Hf3TiSe7Te (P3m1)

This crystal was modelled from Hf3ZrSe7Te (P3m1; itself made from HfSe2 by substitution) by replacing Zr by Ti.

Structure relaxed by r2SCAN+rVV10 in the program VASP. Relaxed separately: rev-vdW-DF2 (VASP).

Computing times, on virtual CPUs of a shared Intel Xeon server
Method | k-points | One run
r2SCAN+rVV10 (VASP) | 10×10×1 | not given
rev-vdW-DF2 (VASP) | 10×10×1 | not given
r2SCAN (VASP) | 10×10×1 | not given
TM (VASP) | 10×10×1 | not given
HSE06 (VASP) | 10×10×1 | not given
PBEsol+DMFT (w2dynamics) | 10×10×2 | 11 min on 8 CPUs
One run is the wall time to compute the 12-atom cell from scratch, at fixed geometry with those k-points, plus any analysis of its bands, orbitals and charges, which differs between methods. HSE06 (VASP) takes its exact exchange from every second k-point along each axis. DMFT's k-points and times are for primitive cells, which can have fewer atoms, and one run covers its bands and all the iterations of its loop.

The density of states is a broadened average over interpolated bands, and can be 20% or more from the value at the Fermi level itself.

Trigonal, P3m1 (No. 156), with a = 3.731 Å, c = 25.077 Å
Se 1c (2/3, 1/3, 0.1913), 1c (2/3, 1/3, 0.4394), 1b (1/3, 2/3, 0.3160), 1c (2/3, 1/3, 0.6875), 1b (1/3, 2/3, 0.5641), 1c (2/3, 1/3, 0.9346), 1b (1/3, 2/3, 0.8123)
Ti 1a (0, 0, 0.9889)
Te 1b (1/3, 2/3, 0.0605)
Hf 1a (0, 0, 0.2537), 1a (0, 0, 0.5018), 1a (0, 0, 0.7498)

Method | Formation energy (eV/atom) | Volume per atom (Å³) | Density of states within 0.4 eV of E_F (states/eV per atom)
r2SCAN+rVV10 | −1.435 | 25.19 | 0.19
rev-vdW-DF2 | −1.244 | 24.74 | 0.23

It has no band gap in r2SCAN+rVV10, and the states at the Fermi level are mainly Ti d and Hf d. It has none in HSE06 either. Dynamical mean-field theory (PBEsol+DMFT in w2dynamics; U = 3.7 eV and J = 0.57 eV on Ti d; a static U of 3 eV on Se p and 2 eV on Te p) describes the paramagnet at 600 K. Such results depend on U and J, and some true Mott insulators stay metals. The paramagnet is a Fermi liquid. It has a mass enhancement of 1.1 and no large unscreened d moment.